Relaxed structures: TiSi

Films of TiSi with (010) faces were cut to different thicknesses. Each has the bulk's composition, and bare surfaces. The in-plane lattice was held at the bulk's, and all atoms relaxed.

The (010) surface of TiSi (Cmmm), 4.2 Å film, relaxed in PBE:
4
Lattice="3.6559 0 0 0 3.8106 0 0 0 15.0963" pbc="T T F"
Ti 1.828 0 6.5
Si 0 1.905 6.611
Si 1.828 1.905 8.485
Ti 0 0 8.596

The (010) surface of TiSi (Cmmm), 8.4 Å film, relaxed in PBE:
8
Lattice="3.6559 0 0 0 3.8106 0 0 0 19.2889" pbc="T T F"
Ti 1.828 0 6.505
Si 0 1.905 6.611
Ti 0 0 8.584
Si 1.828 1.905 8.557
Ti 1.828 0 10.705
Si 0 1.905 10.732
Si 1.828 1.905 12.678
Ti 0 0 12.784

The (010) surface of TiSi (Cmmm), 12.6 Å film, relaxed in PBE:
12
Lattice="3.6559 0 0 0 3.8106 0 0 0 23.4815" pbc="T T F"
Ti 1.828 0 6.436
Si 0 1.905 6.55
Ti 0 0 8.527
Si 1.828 1.905 8.522
Ti 1.828 0 10.662
Si 0 1.905 10.718
Ti 0 0 12.82
Si 1.828 1.905 12.764
Ti 1.828 0 14.955
Si 0 1.905 14.959
Si 1.828 1.905 16.932
Ti 0 0 17.045

The (010) surface of TiSi (Cmmm), 16.8 Å film, relaxed in PBE:
16
Lattice="3.6559 0 0 0 3.8106 0 0 0 27.6741" pbc="T T F"
Ti 1.828 0 6.491
Si 0 1.905 6.598
Ti 0 0 8.57
Si 1.828 1.905 8.564
Ti 1.828 0 10.677
Si 0 1.905 10.707
Ti 0 0 12.783
Si 1.828 1.905 12.774
Ti 1.828 0 14.891
Si 0 1.905 14.901
Ti 0 0 16.998
Si 1.828 1.905 16.967
Ti 1.828 0 19.104
Si 0 1.905 19.11
Si 1.828 1.905 21.076
Ti 0 0 21.183
